Relaxed structures: CaAgBi

In CaAgBi, a fraction x of the Ca atoms was replaced by Pb. Every composition used one cell of 12 atoms with 4 of these sites, and the atoms and the lattice relaxed.

CaAgBi (Cmc21), relaxed in PBEsol:
{"group": "Cmc2_1", "cell": {"a": 4.809, "b": 8.317, "c": 7.691}, "sites": [["Ag", "4a", 0, 0.3332, 0.3166], ["Bi", "4a", 0, 0.3333, 0.7156], ["Ca", "4a", 0, 0.0003, 0.9991]]}

CaPbAg2Bi2 (Cm), relaxed in PBEsol:
{"group": "Cm", "cell": {"a": 8.489, "b": 4.908, "c": 7.52, "beta": 90.0}, "sites": [["Ag", "2a", 0.1669, 0.5, 0.1886], ["Ag", "2a", 0.3332, 0, 0.681], ["Bi", "2a", 0.1668, 0.5, 0.7896], ["Bi", "2a", 0.3332, 0, 0.2696], ["Ca", "2a", 0.0004, 0, 0.0019], ["Pb", "2a", 0.4995, 0.5, 0.5067]]}

PbAgBi (Cmc21), relaxed in PBEsol:
{"group": "Cmc2_1", "cell": {"a": 4.885, "b": 8.393, "c": 7.943}, "sites": [["Ag", "4a", 0, 0.3319, 0.3354], ["Bi", "4a", 0, 0.3341, 0.7214], ["Pb", "4a", 0, 0.0019, 0.9745]]}
